Crystal record: BiSb5Se4S2Te3 (P1)

BiSb5Se4S2Te3 was modelled from Bi2Se2Te (R-3m) by replacing 33.3% of the Se by S in an ordered pattern, then rearranging the S and Se atoms into a pattern of space group P-1, then replacing 83.3% of the Bi by Sb in an ordered pattern.

How was it computed?
Structure relaxed by HSE06+D3 in the program VASP. Relaxed separately: r2SCAN+D3(BJ) (VASP).

Computing times, on virtual CPUs of a shared Intel Xeon server
Method | k-points | One run
HSE06+D3 (VASP) | 2×2×2 | 6.4 min on 12 CPUs
r2SCAN+D3(BJ) (VASP) | 4×4×3 | 3.9 min on 4 CPUs
r2SCAN-L (VASP) | 4×4×3 | 7.1 min on 2 CPUs
r2SCAN (VASP) | 4×4×3 | 11 min on 1 CPU
B3LYP (VASP) | 2×3×2 | 5.3 min on 12 CPUs
One run is the wall time to compute the 15-atom cell from scratch, at fixed geometry with those k-points, plus any analysis of its bands, orbitals and charges, which differs between methods. Semilocal runs correct the energies, forces and stresses of HSE06+D3 (VASP) for a coarse k-mesh, and a single run's time leaves them out.

Spin-orbit coupling is left out of the properties listed below, though the crystal holds Bi, Sb and Te. The formation energy's elemental references include the S8 molecule. HSE06+D3 (VASP): In tests on layered crystals, this functional mostly had a layer's own lattice within 1%, but put the layers 2 to 3% too far apart. The HSE06+D3 k-mesh is coarse, which can put its gap about 0.05 eV off.

Where are the atoms?
Triclinic, P1 (No. 1), with a = 7.077 Å, b = 7.084 Å, c = 10.246 Å, α = 83.4°, β = 76.8°, γ = 60.3°
S (0.248, 0.977, 0.3372), (0.120, 0.313, 0.6518)
Se (0.527, 0.341, 0.3558), (0.877, 0.676, 0.3570), (0.443, 0.674, 0.6384), (0.794, 0.006, 0.6368)
Te (0.006, 0.995, 0.9826), (0.338, 0.334, 0.9933), (0.666, 0.666, 0.0011)
Sb (0.078, 0.674, 0.7872), (0.386, 0.013, 0.7835), (0.755, 0.321, 0.7827), (0.277, 0.664, 0.2068), (0.587, 0.996, 0.2079)
Bi (0.931, 0.347, 0.1997)

What does the calculation predict?
Property | HSE06+D3 | r2SCAN+D3(BJ)
Band gap (eV) | 1.15 | 0.73
Formation energy (eV/atom) | n/a | −0.220
Volume per atom (Å³) | 28.96 | 28.63

In HSE06+D3 the gap is nearly direct in this ordered cell. Rev-vdW-DF2 in the program VASP disagrees on the band gap, giving 0.40 eV.

What is known of its stability?
At 0 K, the machine-learned potential PET-OMat-S+D3(BJ) finds no imaginary vibration in a supercell of 60 atoms.